Crystal record: InScO3 (R3c)

This crystal was modelled from InGaO3 (R3c; itself made from Ga2O3 by substitution) by replacing Ga by Sc.

How was it computed?
Structure relaxed by PBEsol in the program VASP. Also run on that structure: the hybrid PBE0 (VASP) and rSCAN (VASP). Relaxed separately: the machine-learned potential MACE-MPA-0.

Computing times, on virtual CPUs of a shared server
Method | k-points | One run
PBEsol (VASP) | 6×6×6 | 2.1 min on 1 CPU
rSCAN (VASP) | 6×6×6 | 6.7 min on 2 CPUs
PBE0 (VASP) | 3×3×3 | 6.9 min on 4 CPUs
MACE-MPA-0 | n/a | under 1 s on 1 CPU
One run is the wall time to compute the 10-atom cell from scratch, at fixed geometry with those k-points, plus any analysis of its bands, orbitals and charges, which differs between methods.

Where are the atoms?
data_InScO3
_symmetry_space_group_name_H-M 'R3c'
_symmetry_Int_Tables_number 161
_cell_length_a 5.41
_cell_length_b 5.41
_cell_length_c 14.438
_cell_angle_alpha 90
_cell_angle_beta 90
_cell_angle_gamma 120
loop_
_atom_site_label
_atom_site_fract_x
_atom_site_fract_y
_atom_site_fract_z
O1 0.0162 0.3063 0.2485
Sc1 0 0 0.1456
In1 0 0 0.359

Sc has 6 O at 2.06 to 2.19 Å; In has 6 O at 2.13 to 2.27 Å.

What is known of its stability?
At 0 K, MACE-MPA-0 finds no imaginary vibration in a supercell of 80 atoms.

What does the calculation predict?
Band gap (eV): PBEsol gives 2.82, PBE0 gives 5.15, rSCAN gives 3.46
Formation energy (eV/atom): PBEsol gives −2.622, MACE-MPA-0 gives −2.680
Volume per atom (Å³): PBEsol gives 12.20, MACE-MPA-0 gives 12.62
Bulk modulus (GPa): MACE-MPA-0 gives 162
Harmonic-mean electron mass (m_e): PBEsol gives 0.390

In PBEsol the gap is direct; the valence edge is mainly O p.